Ga5AlP2As4 (Pm)

The starting structure is that of GaAs (F-43m), with 1/3 of the As replaced by P and 1/6 of the Ga replaced by Al in one ordered arrangement.

PBEsol: plane-wave DFT (VASP), gave the structure
MACE-MPA-0+D3(BJ): machine-learned potential, relaxed for itself

Computing times, on virtual CPUs of a shared server
Method | k-points | One run
PBEsol (VASP) | 4×7×3 | 3 min on 2 CPUs
SCAN (VASP) | 4×7×3 | 4.4 min on 4 CPUs
MACE-MPA-0+D3(BJ) | n/a | under 1 s on 1 CPU
One run is the wall time to compute the 12-atom cell from scratch, at fixed geometry with those k-points, plus any analysis of its bands, orbitals and charges, which differs between methods.

The formation energy's elemental references include orthorhombic P.

The crystal is monoclinic (Pm). Its primitive cell in extended XYZ format, in Å:
12
Lattice="-6.8469 0 -0.0006 0 -3.9542 0 0.0008 0 9.6782" pbc="T T T"
Al -4.517 0 3.253
P -2.265 0 3.996
P -1.15 -1.977 0.834
Ga -0.056 0 0.065
Ga -5.714 -1.977 6.482
Ga -3.366 -1.977 9.673
Ga -2.273 0 6.36
Ga -1.187 -1.977 3.202
As -3.399 -1.977 7.225
As -0.025 0 7.296
As -5.722 -1.977 4.038
As -4.556 0 0.804

Al has 3 As at 2.44 to 2.45 and 1 P at 2.37 Å.

At 0 K, MACE-MPA-0+D3(BJ) finds no imaginary vibration in a supercell of 48 atoms.

Property | Method and value
Formation energy (eV/atom) | PBEsol gives −0.359, MACE-MPA-0+D3(BJ) gives −0.371
Bulk modulus (GPa) | MACE-MPA-0+D3(BJ) gives 81

The tight-binding model GFN1-xTB disagrees on the bulk modulus, giving 60 GPa.